Computed properties of Sb2AlNAs2 (P3m1)

Sb2AlNAs2 was derived from In2AlNAs2 (P3m1; itself made from InAs by substitution) by replacing In by Sb.

How was it computed?
We optimised the atoms and lattice with plane-wave r2SCAN in our DFT code, keeping the symmetry. For comparison we relaxed it with the hybrid HSE06 (our DFT code) and PBEsol (our DFT code).

Computing times, on virtual CPUs of a shared AMD EPYC server
Method | k-points | One run
r2SCAN (our DFT code) | 10×10×4 | 49 s on 1 CPU
r2SCAN (VASP) | 10×10×4 | not given
PBEsol (our DFT code) | 10×10×4 | 38 s on 1 CPU
r2SCAN+SOC (our DFT code) | 10×10×4 | 2.1 min on 6 CPUs
HSE06 (our DFT code) | 8×8×3 | 53 s on 4 CPUs
One run is the wall time to compute the 6-atom cell from scratch, at fixed geometry with those k-points, plus any analysis of its bands, orbitals and charges, which differs between methods.

An atom moved by 0.8 Å as the cell relaxed, so its bonds may not be those that it was built with. A machine-learned potential finds that this structure, once disturbed, distorts and gains at least 147 meV per atom. HSE06 tends to make a metal's bands too wide and its moments too large, so a GGA is often nearer to measurement. The density of states is a broadened average over interpolated bands, and can be 20% or more from the value at the Fermi level itself.

Where are the atoms?
data_Sb2AlNAs2
_symmetry_space_group_name_H-M 'P3m1'
_symmetry_Int_Tables_number 156
_cell_length_a 3.865
_cell_length_b 3.865
_cell_length_c 11.208
_cell_angle_alpha 90
_cell_angle_beta 90
_cell_angle_gamma 120
loop_
_atom_site_label
_atom_site_fract_x
_atom_site_fract_y
_atom_site_fract_z
N1 0 0 0.9293
Al1 0.3333 0.6667 0.6024
As1 0.6667 0.3333 0.6758
As2 0.3333 0.6667 0.3761
Sb1 0.6667 0.3333 0.9241
Sb2 0 0 0.2423

What is known of its stability?
At 0 K, r2SCAN finds no imaginary vibration at the zone centre, though HSE06 finds it unstable against strain. In r2SCAN it is unstable against its elements.

What does the calculation predict?
Property | Method and value
Formation energy (eV/atom) | r2SCAN gives 0.251, HSE06 gives 0.317, PBEsol gives 0.285
Volume per atom (Å³) | r2SCAN gives 24.17, HSE06 gives 24.28, PBEsol gives 22.55
Bulk modulus (GPa) | PBEsol gives 49
Density of states at E_F (states/eV per atom) | r2SCAN gives 0.36, HSE06 gives 0.34, PBEsol gives 0.32

It has no band gap in r2SCAN. It has none in HSE06 either.